Relaxed structures: Ca2SnO4

Biaxial strain was applied to Ca2SnO4 in the (010) plane. Positive strain is tensile. The atoms and the rest of the lattice relaxed, so that the only stress is the imposed one.

Ca2SnO4 (Pbam), relaxed in MS-B86bl (VASP):
{"group": "Pbam", "cell": {"a": 5.828, "b": 9.861, "c": 3.304}, "sites": [["Ca", "4g", 0.0716, 0.3182, 0], ["O", "4g", 0.2269, 0.0478, 0], ["O", "4h", 0.1345, 0.8077, 0.5], ["Sn", "2b", 0, 0, 0.5]]}

Ca2SnO4 (Pbam), relaxed in LAK (VASP):
{"group": "Pbam", "cell": {"a": 5.77, "b": 9.794, "c": 3.29}, "sites": [["Ca", "4g", 0.0705, 0.3185, 0], ["O", "4g", 0.2274, 0.0477, 0], ["O", "4h", 0.1343, 0.8082, 0.5], ["Sn", "2b", 0, 0, 0.5]]}

Ca2SnO4 (Pbam), relaxed in PBEsol+D3(BJ) (SIESTA):
{"group": "Pbam", "cell": {"a": 5.732, "b": 9.53, "c": 3.273}, "sites": [["Ca", "4g", 0.0741, 0.3178, 0], ["O", "4g", 0.2313, 0.0496, 0], ["O", "4h", 0.1375, 0.8017, 0.5], ["Sn", "2b", 0, 0, 0.5]]}

Ca2SnO4 (Pbam), -1.5% biaxial strain in the (010) plane, relaxed in HSE06 (VASP):
{"group": "Pbam", "cell": {"a": 5.66, "b": 9.907, "c": 3.217}, "sites": [["Ca", "4g", 0.0676, 0.3197, 0], ["O", "4g", 0.2304, 0.0458, 0], ["O", "4h", 0.1342, 0.8097, 0.5], ["Sn", "2b", 0, 0, 0.5]]}

Ca2SnO4 (Pbam), -1.5% biaxial strain in the (010) plane, relaxed in PBEsol (VASP):
{"group": "Pbam", "cell": {"a": 5.653, "b": 9.834, "c": 3.221}, "sites": [["Ca", "4g", 0.0689, 0.3195, 0], ["O", "4g", 0.2329, 0.0466, 0], ["O", "4h", 0.1352, 0.8071, 0.5], ["Sn", "2b", 0, 0, 0.5]]}

Ca2SnO4 (Pbam), -1.5% biaxial strain in the (010) plane, relaxed in r2SCAN (VASP):
{"group": "Pbam", "cell": {"a": 5.677, "b": 9.884, "c": 3.226}, "sites": [["Ca", "4g", 0.0682, 0.3195, 0], ["O", "4g", 0.2307, 0.0465, 0], ["O", "4h", 0.1346, 0.8087, 0.5], ["Sn", "2b", 0, 0, 0.5]]}

Ca2SnO4 (Pbam), -1.5% biaxial strain in the (010) plane, relaxed in MS-B86bl (VASP):
{"group": "Pbam", "cell": {"a": 5.74, "b": 10.0, "c": 3.254}, "sites": [["Ca", "4g", 0.0695, 0.3194, 0], ["O", "4g", 0.2306, 0.0459, 0], ["O", "4h", 0.1334, 0.809, 0.5], ["Sn", "2b", 0, 0, 0.5]]}

Ca2SnO4 (Pbam), -1.5% biaxial strain in the (010) plane, relaxed in LAK (VASP):
{"group": "Pbam", "cell": {"a": 5.682, "b": 9.952, "c": 3.24}, "sites": [["Ca", "4g", 0.068, 0.3202, 0], ["O", "4g", 0.2309, 0.0456, 0], ["O", "4h", 0.1334, 0.8096, 0.5], ["Sn", "2b", 0, 0, 0.5]]}

Ca2SnO4 (Pbam), -1.5% biaxial strain in the (010) plane, relaxed in PBEsol+D3(BJ) (SIESTA):
{"group": "Pbam", "cell": {"a": 5.646, "b": 9.677, "c": 3.224}, "sites": [["Ca", "4g", 0.0719, 0.3188, 0], ["O", "4g", 0.235, 0.0479, 0], ["O", "4h", 0.1367, 0.8034, 0.5], ["Sn", "2b", 0, 0, 0.5]]}

Ca2SnO4 (Pbam), +1.5% biaxial strain in the (010) plane, relaxed in HSE06 (VASP):
{"group": "Pbam", "cell": {"a": 5.833, "b": 9.616, "c": 3.315}, "sites": [["Ca", "4g", 0.0732, 0.3172, 0], ["O", "4g", 0.2235, 0.0489, 0], ["O", "4h", 0.1344, 0.8066, 0.5], ["Sn", "2b", 0, 0, 0.5]]}

Ca2SnO4 (Pbam), +1.5% biaxial strain in the (010) plane, relaxed in PBEsol (VASP):
{"group": "Pbam", "cell": {"a": 5.825, "b": 9.536, "c": 3.319}, "sites": [["Ca", "4g", 0.0741, 0.3171, 0], ["O", "4g", 0.226, 0.0498, 0], ["O", "4h", 0.1358, 0.8037, 0.5], ["Sn", "2b", 0, 0, 0.5]]}

Ca2SnO4 (Pbam), +1.5% biaxial strain in the (010) plane, relaxed in r2SCAN (VASP):
{"group": "Pbam", "cell": {"a": 5.849, "b": 9.592, "c": 3.325}, "sites": [["Ca", "4g", 0.0736, 0.3171, 0], ["O", "4g", 0.2239, 0.0497, 0], ["O", "4h", 0.1352, 0.8055, 0.5], ["Sn", "2b", 0, 0, 0.5]]}

Ca2SnO4 (Pbam), +1.5% biaxial strain in the (010) plane, relaxed in MS-B86bl (VASP):
{"group": "Pbam", "cell": {"a": 5.915, "b": 9.712, "c": 3.353}, "sites": [["Ca", "4g", 0.0757, 0.3174, 0], ["O", "4g", 0.2238, 0.0489, 0], ["O", "4h", 0.1335, 0.8057, 0.5], ["Sn", "2b", 0, 0, 0.5]]}

Ca2SnO4 (Pbam), +1.5% biaxial strain in the (010) plane, relaxed in LAK (VASP):
{"group": "Pbam", "cell": {"a": 5.856, "b": 9.652, "c": 3.338}, "sites": [["Ca", "4g", 0.0736, 0.3178, 0], ["O", "4g", 0.2244, 0.049, 0], ["O", "4h", 0.1339, 0.8066, 0.5], ["Sn", "2b", 0, 0, 0.5]]}

Ca2SnO4 (Pbam), +1.5% biaxial strain in the (010) plane, relaxed in PBEsol+D3(BJ) (SIESTA):
{"group": "Pbam", "cell": {"a": 5.818, "b": 9.396, "c": 3.322}, "sites": [["Ca", "4g", 0.0768, 0.3169, 0], ["O", "4g", 0.228, 0.0506, 0], ["O", "4h", 0.137, 0.7997, 0.5], ["Sn", "2b", 0, 0, 0.5]]}

Ca2SnO4 (Pbam), +3% biaxial strain in the (010) plane, relaxed in HSE06 (VASP):
{"group": "Pbam", "cell": {"a": 5.919, "b": 9.484, "c": 3.364}, "sites": [["Ca", "4g", 0.0778, 0.3158, 0], ["O", "4g", 0.2207, 0.0495, 0], ["O", "4h", 0.1322, 0.8046, 0.5], ["Sn", "2b", 0, 0, 0.5]]}

Ca2SnO4 (Pbam), +3% biaxial strain in the (010) plane, relaxed in PBEsol (VASP):
{"group": "Pbam", "cell": {"a": 5.911, "b": 9.403, "c": 3.368}, "sites": [["Ca", "4g", 0.0783, 0.3159, 0], ["O", "4g", 0.2231, 0.0504, 0], ["O", "4h", 0.1337, 0.8016, 0.5], ["Sn", "2b", 0, 0, 0.5]]}

Ca2SnO4 (Pbam), +3% biaxial strain in the (010) plane, relaxed in r2SCAN (VASP):
{"group": "Pbam", "cell": {"a": 5.936, "b": 9.463, "c": 3.374}, "sites": [["Ca", "4g", 0.0776, 0.3159, 0], ["O", "4g", 0.221, 0.0504, 0], ["O", "4h", 0.1334, 0.8035, 0.5], ["Sn", "2b", 0, 0, 0.5]]}

Ca2SnO4 (Pbam), +3% biaxial strain in the (010) plane, relaxed in MS-B86bl (VASP):
{"group": "Pbam", "cell": {"a": 6.003, "b": 9.582, "c": 3.403}, "sites": [["Ca", "4g", 0.0787, 0.3153, 0], ["O", "4g", 0.2207, 0.0498, 0], ["O", "4h", 0.1325, 0.8039, 0.5], ["Sn", "2b", 0, 0, 0.5]]}

Ca2SnO4 (Pbam), +3% biaxial strain in the (010) plane, relaxed in LAK (VASP):
{"group": "Pbam", "cell": {"a": 5.942, "b": 9.51, "c": 3.388}, "sites": [["Ca", "4g", 0.0762, 0.3164, 0], ["O", "4g", 0.2212, 0.0503, 0], ["O", "4h", 0.1336, 0.8048, 0.5], ["Sn", "2b", 0, 0, 0.5]]}

Ca2SnO4 (Pbam), +3% biaxial strain in the (010) plane, relaxed in PBEsol+D3(BJ) (SIESTA):
{"group": "Pbam", "cell": {"a": 5.904, "b": 9.271, "c": 3.371}, "sites": [["Ca", "4g", 0.0806, 0.3159, 0], ["O", "4g", 0.2251, 0.051, 0], ["O", "4h", 0.135, 0.7975, 0.5], ["Sn", "2b", 0, 0, 0.5]]}

Ca2SnO4 (Pbam), +3% biaxial strain in the (010) plane, other dimensions held, relaxed in HSE06 (VASP):
{"group": "Pbam", "cell": {"a": 5.919, "b": 9.756, "c": 3.364}, "sites": [["Ca", "4g", 0.0747, 0.3157, 0], ["O", "4g", 0.2209, 0.049, 0], ["O", "4h", 0.1331, 0.8082, 0.5], ["Sn", "2b", 0, 0, 0.5]]}

Ca2SnO4 (Pbam), +3% biaxial strain in the (010) plane, other dimensions held, relaxed in PBEsol (VASP):
{"group": "Pbam", "cell": {"a": 5.911, "b": 9.678, "c": 3.368}, "sites": [["Ca", "4g", 0.0753, 0.3158, 0], ["O", "4g", 0.2236, 0.0498, 0], ["O", "4h", 0.1344, 0.8053, 0.5], ["Sn", "2b", 0, 0, 0.5]]}

Ca2SnO4 (Pbam), +3% biaxial strain in the (010) plane, other dimensions held, relaxed in r2SCAN (VASP):
{"group": "Pbam", "cell": {"a": 5.936, "b": 9.733, "c": 3.374}, "sites": [["Ca", "4g", 0.0747, 0.3157, 0], ["O", "4g", 0.2214, 0.0498, 0], ["O", "4h", 0.134, 0.8071, 0.5], ["Sn", "2b", 0, 0, 0.5]]}

Ca2SnO4 (Pbam), +3% biaxial strain in the (010) plane, other dimensions held, relaxed in MS-B86bl (VASP):
{"group": "Pbam", "cell": {"a": 6.003, "b": 9.861, "c": 3.403}, "sites": [["Ca", "4g", 0.0771, 0.3155, 0], ["O", "4g", 0.2214, 0.0488, 0], ["O", "4h", 0.1321, 0.8072, 0.5], ["Sn", "2b", 0, 0, 0.5]]}

Ca2SnO4 (Pbam), +3% biaxial strain in the (010) plane, other dimensions held, relaxed in LAK (VASP):
{"group": "Pbam", "cell": {"a": 5.942, "b": 9.799, "c": 3.388}, "sites": [["Ca", "4g", 0.0749, 0.3164, 0], ["O", "4g", 0.2221, 0.0491, 0], ["O", "4h", 0.1328, 0.8081, 0.5], ["Sn", "2b", 0, 0, 0.5]]}

Ca2SnO4 (Pbam), +3% biaxial strain in the (010) plane, other dimensions held, relaxed in PBEsol+D3(BJ) (SIESTA):
{"group": "Pbam", "cell": {"a": 5.904, "b": 9.529, "c": 3.371}, "sites": [["Ca", "4g", 0.0782, 0.3157, 0], ["O", "4g", 0.2259, 0.0504, 0], ["O", "4h", 0.1352, 0.8011, 0.5], ["Sn", "2b", 0, 0, 0.5]]}
